Relaxed structures: Pb2TeSe

In Pb2TeSe, a fraction x of the Se atoms was replaced by S. Every composition used one cell of 12 atoms with 3 of these sites, and the atoms and the lattice relaxed.

Pb2TeSe (Pmmm), relaxed in HSE06 (our DFT code):
{"group": "Pmmm", "cell": {"a": 4.473, "b": 6.382, "c": 13.452}, "sites": [["Pb", "1c", 0, 0, 0.5], ["Pb", "1f", 0.5, 0.5, 0], ["Pb", "2q", 0, 0, 0.1558], ["Pb", "2t", 0.5, 0.5, 0.3219], ["Se", "1b", 0.5, 0, 0], ["Se", "2r", 0, 0.5, 0.1607], ["Te", "1g", 0, 0.5, 0.5], ["Te", "2s", 0.5, 0, 0.3279]]}

Pb2TeSe (Pmmm), relaxed in PBEsol (our DFT code):
{"group": "Pmmm", "cell": {"a": 4.423, "b": 6.31, "c": 13.296}, "sites": [["Pb", "1c", 0, 0, 0.5], ["Pb", "1f", 0.5, 0.5, 0], ["Pb", "2q", 0, 0, 0.1556], ["Pb", "2t", 0.5, 0.5, 0.3217], ["Se", "1b", 0.5, 0, 0], ["Se", "2r", 0, 0.5, 0.1607], ["Te", "1g", 0, 0.5, 0.5], ["Te", "2s", 0.5, 0, 0.3279]]}

Pb2TeSe (Pmmm), relaxed in r2SCAN (our DFT code):
{"group": "Pmmm", "cell": {"a": 4.482, "b": 6.393, "c": 13.478}, "sites": [["Pb", "1c", 0, 0, 0.5], ["Pb", "1f", 0.5, 0.5, 0], ["Pb", "2q", 0, 0, 0.1555], ["Pb", "2t", 0.5, 0.5, 0.3217], ["Se", "1b", 0.5, 0, 0], ["Se", "2r", 0, 0.5, 0.1604], ["Te", "1g", 0, 0.5, 0.5], ["Te", "2s", 0.5, 0, 0.3276]]}

Pb2TeSe (Pmmm), relaxed in rev-vdW-DF2 (VASP):
{"group": "Pmmm", "cell": {"a": 4.467, "b": 6.372, "c": 13.434}, "sites": [["Pb", "1c", 0, 0, 0.5], ["Pb", "1f", 0.5, 0.5, 0], ["Pb", "2q", 0, 0, 0.1555], ["Pb", "2t", 0.5, 0.5, 0.3216], ["Se", "1b", 0.5, 0, 0], ["Se", "2r", 0, 0.5, 0.1605], ["Te", "1g", 0, 0.5, 0.5], ["Te", "2s", 0.5, 0, 0.3278]]}

Pb2TeSe (Pmmm), relaxed in GAM (VASP):
{"group": "Pmmm", "cell": {"a": 4.632, "b": 6.617, "c": 13.942}, "sites": [["Pb", "1c", 0, 0, 0.5], ["Pb", "1f", 0.5, 0.5, 0], ["Pb", "2q", 0, 0, 0.1556], ["Pb", "2t", 0.5, 0.5, 0.3217], ["Se", "1b", 0.5, 0, 0], ["Se", "2r", 0, 0.5, 0.1601], ["Te", "1g", 0, 0.5, 0.5], ["Te", "2s", 0.5, 0, 0.3273]]}

Pb2TeSe (Pmmm), relaxed in r2SCAN+rVV10 (our DFT code):
{"group": "Pmmm", "cell": {"a": 4.454, "b": 6.352, "c": 13.394}, "sites": [["Pb", "1c", 0, 0, 0.5], ["Pb", "1f", 0.5, 0.5, 0], ["Pb", "2q", 0, 0, 0.1555], ["Pb", "2t", 0.5, 0.5, 0.3217], ["Se", "1b", 0.5, 0, 0], ["Se", "2r", 0, 0.5, 0.1605], ["Te", "1g", 0, 0.5, 0.5], ["Te", "2s", 0.5, 0, 0.3277]]}

Pb2TeSe (Pmmm), relaxed in HISS (our DFT code):
{"group": "Pmmm", "cell": {"a": 4.463, "b": 6.347, "c": 13.429}, "sites": [["Pb", "1c", 0, 0, 0.5], ["Pb", "1f", 0.5, 0.5, 0], ["Pb", "2q", 0, 0, 0.1556], ["Pb", "2t", 0.5, 0.5, 0.3217], ["Se", "1b", 0.5, 0, 0], ["Se", "2r", 0, 0.5, 0.1605], ["Te", "1g", 0, 0.5, 0.5], ["Te", "2s", 0.5, 0, 0.3277]]}

Pb2TeSe (Pmmm), relaxed in LDA (CP2K):
{"group": "Pmmm", "cell": {"a": 4.358, "b": 6.216, "c": 13.096}, "sites": [["Pb", "1c", 0, 0, 0.5], ["Pb", "1f", 0.5, 0.5, 0], ["Pb", "2q", 0, 0, 0.1554], ["Pb", "2t", 0.5, 0.5, 0.3215], ["Se", "1b", 0.5, 0, 0], ["Se", "2r", 0, 0.5, 0.1606], ["Te", "1g", 0, 0.5, 0.5], ["Te", "2s", 0.5, 0, 0.3277]]}

Pb6Te3Se2S (Pmm2), relaxed in PBEsol (our DFT code):
{"group": "Pmm2", "cell": {"a": 4.396, "b": 6.287, "c": 13.24}, "sites": [["Pb", "1a", 0, 0, 0.0098], ["Pb", "1a", 0, 0, 0.321], ["Pb", "1a", 0, 0, 0.6656], ["Pb", "1d", 0.5, 0.5, 0.1634], ["Pb", "1d", 0.5, 0.5, 0.492], ["Pb", "1d", 0.5, 0.5, 0.8557], ["S", "1b", 0, 0.5, 0.0053], ["Se", "1b", 0, 0.5, 0.3238], ["Se", "1c", 0.5, 0, 0.1642], ["Te", "1b", 0, 0.5, 0.6696], ["Te", "1c", 0.5, 0, 0.4927], ["Te", "1c", 0.5, 0, 0.837]]}

Pb6Te3Se2S (Pmm2), relaxed in r2SCAN (our DFT code):
{"group": "Pmm2", "cell": {"a": 4.451, "b": 6.37, "c": 13.505}, "sites": [["Pb", "1a", 0, 0, 0.0104], ["Pb", "1a", 0, 0, 0.3214], ["Pb", "1a", 0, 0, 0.6664], ["Pb", "1d", 0.5, 0.5, 0.1698], ["Pb", "1d", 0.5, 0.5, 0.4986], ["Pb", "1d", 0.5, 0.5, 0.8621], ["S", "1b", 0, 0.5, 0.0005], ["Se", "1b", 0, 0.5, 0.3189], ["Se", "1c", 0.5, 0, 0.1615], ["Te", "1b", 0, 0.5, 0.6652], ["Te", "1c", 0.5, 0, 0.49], ["Te", "1c", 0.5, 0, 0.8352]]}

Pb6Te3Se2S (Pmm2), relaxed in rev-vdW-DF2 (VASP):
{"group": "Pmm2", "cell": {"a": 4.44, "b": 6.349, "c": 13.377}, "sites": [["Pb", "1a", 0, 0, 0.0099], ["Pb", "1a", 0, 0, 0.3208], ["Pb", "1a", 0, 0, 0.6655], ["Pb", "1d", 0.5, 0.5, 0.1629], ["Pb", "1d", 0.5, 0.5, 0.4912], ["Pb", "1d", 0.5, 0.5, 0.8554], ["S", "1b", 0, 0.5, 0.0059], ["Se", "1b", 0, 0.5, 0.324], ["Se", "1c", 0.5, 0, 0.1644], ["Te", "1b", 0, 0.5, 0.6698], ["Te", "1c", 0.5, 0, 0.4928], ["Te", "1c", 0.5, 0, 0.8375]]}

Pb6Te3Se2S (Pmm2), relaxed in GAM (VASP) (doubtful: the cells may differ in a second way, such as a distortion that only some of them made, so their differences needn't come from the stated change):
{"group": "Pmm2", "cell": {"a": 4.56, "b": 6.565, "c": 14.567}, "sites": [["Pb", "1a", 0, 0, 0.0194], ["Pb", "1a", 0, 0, 0.3309], ["Pb", "1a", 0, 0, 0.6793], ["Pb", "1d", 0.5, 0.5, 0.1769], ["Pb", "1d", 0.5, 0.5, 0.5063], ["Pb", "1d", 0.5, 0.5, 0.8733], ["S", "1b", 0, 0.5, 0.9929], ["Se", "1b", 0, 0.5, 0.3087], ["Se", "1c", 0.5, 0, 0.1503], ["Te", "1b", 0, 0.5, 0.6545], ["Te", "1c", 0.5, 0, 0.4794], ["Te", "1c", 0.5, 0, 0.828]]}

Pb6Te3Se2S (Pmm2), relaxed in r2SCAN+rVV10 (our DFT code):
{"group": "Pmm2", "cell": {"a": 4.428, "b": 6.329, "c": 13.356}, "sites": [["Pb", "1a", 0, 0, 0.0099], ["Pb", "1a", 0, 0, 0.3209], ["Pb", "1a", 0, 0, 0.6657], ["Pb", "1d", 0.5, 0.5, 0.166], ["Pb", "1d", 0.5, 0.5, 0.4945], ["Pb", "1d", 0.5, 0.5, 0.8581], ["S", "1b", 0, 0.5, 0.0035], ["Se", "1b", 0, 0.5, 0.3219], ["Se", "1c", 0.5, 0, 0.1633], ["Te", "1b", 0, 0.5, 0.6679], ["Te", "1c", 0.5, 0, 0.4917], ["Te", "1c", 0.5, 0, 0.8366]]}

Pb6Te3Se2S (Pmm2), relaxed in HISS (our DFT code):
{"group": "Pmm2", "cell": {"a": 4.426, "b": 6.325, "c": 13.487}, "sites": [["Pb", "1a", 0, 0, 0.011], ["Pb", "1a", 0, 0, 0.3224], ["Pb", "1a", 0, 0, 0.6675], ["Pb", "1d", 0.5, 0.5, 0.1705], ["Pb", "1d", 0.5, 0.5, 0.4994], ["Pb", "1d", 0.5, 0.5, 0.8626], ["S", "1b", 0, 0.5, 0.9989], ["Se", "1b", 0, 0.5, 0.3179], ["Se", "1c", 0.5, 0, 0.161], ["Te", "1b", 0, 0.5, 0.6638], ["Te", "1c", 0.5, 0, 0.4898], ["Te", "1c", 0.5, 0, 0.835]]}

Pb6Te3Se2S (Pmm2), relaxed in LDA (CP2K):
{"group": "Pmm2", "cell": {"a": 4.331, "b": 6.191, "c": 13.077}, "sites": [["Pb", "1a", 0, 0, 0.0105], ["Pb", "1a", 0, 0, 0.3211], ["Pb", "1a", 0, 0, 0.666], ["Pb", "1d", 0.5, 0.5, 0.1678], ["Pb", "1d", 0.5, 0.5, 0.4962], ["Pb", "1d", 0.5, 0.5, 0.8601], ["S", "1b", 0, 0.5, 0.0027], ["Se", "1b", 0, 0.5, 0.3213], ["Se", "1c", 0.5, 0, 0.1619], ["Te", "1b", 0, 0.5, 0.6672], ["Te", "1c", 0.5, 0, 0.4902], ["Te", "1c", 0.5, 0, 0.835]]}

Pb6Te3SeS2 (Pmmm), unstable to distortion according to a learned potential, relaxed in PBEsol (our DFT code):
{"group": "Pmmm", "cell": {"a": 4.372, "b": 6.264, "c": 13.174}, "sites": [["Pb", "1c", 0, 0, 0.5], ["Pb", "1f", 0.5, 0.5, 0], ["Pb", "2q", 0, 0, 0.1556], ["Pb", "2t", 0.5, 0.5, 0.3144], ["S", "2r", 0, 0.5, 0.1576], ["Se", "1b", 0.5, 0, 0], ["Te", "1g", 0, 0.5, 0.5], ["Te", "2s", 0.5, 0, 0.3278]]}

Pb6Te3SeS2 (Pmmm), unstable to distortion according to a learned potential, relaxed in r2SCAN (our DFT code):
{"group": "Pmmm", "cell": {"a": 4.431, "b": 6.347, "c": 13.349}, "sites": [["Pb", "1c", 0, 0, 0.5], ["Pb", "1f", 0.5, 0.5, 0], ["Pb", "2q", 0, 0, 0.1554], ["Pb", "2t", 0.5, 0.5, 0.3145], ["S", "2r", 0, 0.5, 0.1574], ["Se", "1b", 0.5, 0, 0], ["Te", "1g", 0, 0.5, 0.5], ["Te", "2s", 0.5, 0, 0.3273]]}

Pb6Te3SeS2 (Pmmm), unstable to distortion according to a learned potential, relaxed in GAM (VASP):
{"group": "Pmmm", "cell": {"a": 4.562, "b": 6.555, "c": 13.784}, "sites": [["Pb", "1c", 0, 0, 0.5], ["Pb", "1f", 0.5, 0.5, 0], ["Pb", "2q", 0, 0, 0.1553], ["Pb", "2t", 0.5, 0.5, 0.3132], ["S", "2r", 0, 0.5, 0.1569], ["Se", "1b", 0.5, 0, 0], ["Te", "1g", 0, 0.5, 0.5], ["Te", "2s", 0.5, 0, 0.3264]]}

Pb6Te3SeS2 (Pmmm), unstable to distortion according to a learned potential, relaxed in r2SCAN+rVV10 (our DFT code):
{"group": "Pmmm", "cell": {"a": 4.404, "b": 6.307, "c": 13.268}, "sites": [["Pb", "1c", 0, 0, 0.5], ["Pb", "1f", 0.5, 0.5, 0], ["Pb", "2q", 0, 0, 0.1554], ["Pb", "2t", 0.5, 0.5, 0.3146], ["S", "2r", 0, 0.5, 0.1575], ["Se", "1b", 0.5, 0, 0], ["Te", "1g", 0, 0.5, 0.5], ["Te", "2s", 0.5, 0, 0.3275]]}

Pb6Te3SeS2 (Pmmm), unstable to distortion according to a learned potential, relaxed in HISS (our DFT code):
{"group": "Pmmm", "cell": {"a": 4.409, "b": 6.302, "c": 13.306}, "sites": [["Pb", "1c", 0, 0, 0.5], ["Pb", "1f", 0.5, 0.5, 0], ["Pb", "2q", 0, 0, 0.1555], ["Pb", "2t", 0.5, 0.5, 0.3145], ["S", "2r", 0, 0.5, 0.1576], ["Se", "1b", 0.5, 0, 0], ["Te", "1g", 0, 0.5, 0.5], ["Te", "2s", 0.5, 0, 0.3272]]}

Pb6Te3SeS2 (Pmmm), unstable to distortion according to a learned potential, relaxed in LDA (CP2K):
{"group": "Pmmm", "cell": {"a": 4.306, "b": 6.167, "c": 12.969}, "sites": [["Pb", "1c", 0, 0, 0.5], ["Pb", "1f", 0.5, 0.5, 0], ["Pb", "2q", 0, 0, 0.1553], ["Pb", "2t", 0.5, 0.5, 0.3137], ["S", "2r", 0, 0.5, 0.1574], ["Se", "1b", 0.5, 0, 0], ["Te", "1g", 0, 0.5, 0.5], ["Te", "2s", 0.5, 0, 0.3277]]}

Pb2TeS (Pmmm), unstable to distortion according to a learned potential, relaxed in HSE06 (our DFT code):
{"group": "Pmmm", "cell": {"a": 4.385, "b": 6.317, "c": 13.258}, "sites": [["Pb", "1c", 0, 0, 0.5], ["Pb", "1f", 0.5, 0.5, 0], ["Pb", "2q", 0, 0, 0.1494], ["Pb", "2t", 0.5, 0.5, 0.3146], ["S", "1b", 0.5, 0, 0], ["S", "2r", 0, 0.5, 0.1564], ["Te", "1g", 0, 0.5, 0.5], ["Te", "2s", 0.5, 0, 0.3247]]}

Pb2TeS (Pmmm), unstable to distortion according to a learned potential, relaxed in PBEsol (our DFT code):
{"group": "Pmmm", "cell": {"a": 4.34, "b": 6.243, "c": 13.104}, "sites": [["Pb", "1c", 0, 0, 0.5], ["Pb", "1f", 0.5, 0.5, 0], ["Pb", "2q", 0, 0, 0.1491], ["Pb", "2t", 0.5, 0.5, 0.3142], ["S", "1b", 0.5, 0, 0], ["S", "2r", 0, 0.5, 0.1565], ["Te", "1g", 0, 0.5, 0.5], ["Te", "2s", 0.5, 0, 0.3247]]}

Pb2TeS (Pmmm), unstable to distortion according to a learned potential, relaxed in r2SCAN (our DFT code):
{"group": "Pmmm", "cell": {"a": 4.397, "b": 6.327, "c": 13.274}, "sites": [["Pb", "1c", 0, 0, 0.5], ["Pb", "1f", 0.5, 0.5, 0], ["Pb", "2q", 0, 0, 0.1491], ["Pb", "2t", 0.5, 0.5, 0.3143], ["S", "1b", 0.5, 0, 0], ["S", "2r", 0, 0.5, 0.1562], ["Te", "1g", 0, 0.5, 0.5], ["Te", "2s", 0.5, 0, 0.3243]]}

Pb2TeS (Pmmm), unstable to distortion according to a learned potential, relaxed in rev-vdW-DF2 (VASP):
{"group": "Pmmm", "cell": {"a": 4.38, "b": 6.303, "c": 13.237}, "sites": [["Pb", "1c", 0, 0, 0.5], ["Pb", "1f", 0.5, 0.5, 0], ["Pb", "2q", 0, 0, 0.1489], ["Pb", "2t", 0.5, 0.5, 0.3139], ["S", "1b", 0.5, 0, 0], ["S", "2r", 0, 0.5, 0.1562], ["Te", "1g", 0, 0.5, 0.5], ["Te", "2s", 0.5, 0, 0.3245]]}

Pb2TeS (Pmmm), unstable to distortion according to a learned potential, relaxed in GAM (VASP):
{"group": "Pmmm", "cell": {"a": 4.519, "b": 6.529, "c": 13.697}, "sites": [["Pb", "1c", 0, 0, 0.5], ["Pb", "1f", 0.5, 0.5, 0], ["Pb", "2q", 0, 0, 0.1483], ["Pb", "2t", 0.5, 0.5, 0.3129], ["S", "1b", 0.5, 0, 0], ["S", "2r", 0, 0.5, 0.155], ["Te", "1g", 0, 0.5, 0.5], ["Te", "2s", 0.5, 0, 0.3233]]}

Pb2TeS (Pmmm), unstable to distortion according to a learned potential, relaxed in r2SCAN+rVV10 (our DFT code):
{"group": "Pmmm", "cell": {"a": 4.373, "b": 6.287, "c": 13.194}, "sites": [["Pb", "1c", 0, 0, 0.5], ["Pb", "1f", 0.5, 0.5, 0], ["Pb", "2q", 0, 0, 0.1491], ["Pb", "2t", 0.5, 0.5, 0.3144], ["S", "1b", 0.5, 0, 0], ["S", "2r", 0, 0.5, 0.1564], ["Te", "1g", 0, 0.5, 0.5], ["Te", "2s", 0.5, 0, 0.3244]]}

Pb2TeS (Pmmm), unstable to distortion according to a learned potential, relaxed in HISS (our DFT code):
{"group": "Pmmm", "cell": {"a": 4.375, "b": 6.283, "c": 13.234}, "sites": [["Pb", "1c", 0, 0, 0.5], ["Pb", "1f", 0.5, 0.5, 0], ["Pb", "2q", 0, 0, 0.1492], ["Pb", "2t", 0.5, 0.5, 0.3142], ["S", "1b", 0.5, 0, 0], ["S", "2r", 0, 0.5, 0.1562], ["Te", "1g", 0, 0.5, 0.5], ["Te", "2s", 0.5, 0, 0.3243]]}

Pb2TeS (Pmmm), unstable to distortion according to a learned potential, relaxed in LDA (CP2K):
{"group": "Pmmm", "cell": {"a": 4.273, "b": 6.148, "c": 12.912}, "sites": [["Pb", "1c", 0, 0, 0.5], ["Pb", "1f", 0.5, 0.5, 0], ["Pb", "2q", 0, 0, 0.149], ["Pb", "2t", 0.5, 0.5, 0.3138], ["S", "1b", 0.5, 0, 0], ["S", "2r", 0, 0.5, 0.1565], ["Te", "1g", 0, 0.5, 0.5], ["Te", "2s", 0.5, 0, 0.3246]]}
